Relaxed structures: K2NaScF6

Biaxial strain was applied to K2NaScF6 in the (110) plane. Positive strain is tensile. The atoms and the rest of the lattice relaxed, so that the only stress is the imposed one.

K2NaScF6 (P4/mmm), unstable to distortion according to a learned potential, relaxed in PBE (VASP):
{"group": "P4/mmm", "cell": {"a": 6.132, "c": 4.28}, "sites": [["F", "1b", 0, 0, 0.5], ["F", "1d", 0.5, 0.5, 0.5], ["F", "4j", 0.2704, 0.2704, 0], ["K", "2e", 0, 0.5, 0.5], ["Na", "1a", 0, 0, 0], ["Sc", "1c", 0.5, 0.5, 0]]}

K2NaScF6 (P4/mmm), -0.8% biaxial strain in the (110) plane, relaxed in PBE (VASP):
{"group": "Cmmm", "cell": {"a": 8.605, "b": 8.712, "c": 4.244}, "sites": [["F", "2c", 0, 0.5, 0.5], ["F", "2d", 0, 0, 0.5], ["F", "4g", 0.231, 0, 0], ["F", "4i", 0, 0.229, 0], ["K", "4f", 0.25, 0.25, 0.5], ["Na", "2b", 0, 0.5, 0], ["Sc", "2a", 0, 0, 0]]}

K2NaScF6 (P4/mmm), +0.8% biaxial strain in the (110) plane, relaxed in PBE (VASP):
{"group": "Cmmm", "cell": {"a": 8.636, "b": 8.743, "c": 4.313}, "sites": [["F", "2c", 0, 0.5, 0.5], ["F", "2d", 0, 0, 0.5], ["F", "4g", 0.2303, 0.5, 0], ["F", "4i", 0, 0.2718, 0], ["K", "4f", 0.25, 0.25, 0.5], ["Na", "2a", 0, 0, 0], ["Sc", "2b", 0, 0.5, 0]]}

K2NaScF6 (P4/mmm), +1.6% biaxial strain in the (110) plane, relaxed in PBE (VASP):
{"group": "Cmmm", "cell": {"a": 8.602, "b": 8.813, "c": 4.347}, "sites": [["F", "2c", 0, 0.5, 0.5], ["F", "2d", 0, 0, 0.5], ["F", "4g", 0.2309, 0.5, 0], ["F", "4i", 0, 0.2732, 0], ["K", "4f", 0.25, 0.25, 0.5], ["Na", "2a", 0, 0, 0], ["Sc", "2b", 0, 0.5, 0]]}

K2NaScF6 (P4/mmm), +1.6% biaxial strain in the (110) plane, other dimensions held, relaxed in PBE (VASP):
{"group": "Cmmm", "cell": {"a": 8.674, "b": 8.813, "c": 4.347}, "sites": [["F", "2c", 0, 0.5, 0.5], ["F", "2d", 0, 0, 0.5], ["F", "4g", 0.2295, 0.5, 0], ["F", "4i", 0, 0.2733, 0], ["K", "4f", 0.25, 0.25, 0.5], ["Na", "2a", 0, 0, 0], ["Sc", "2b", 0, 0.5, 0]]}
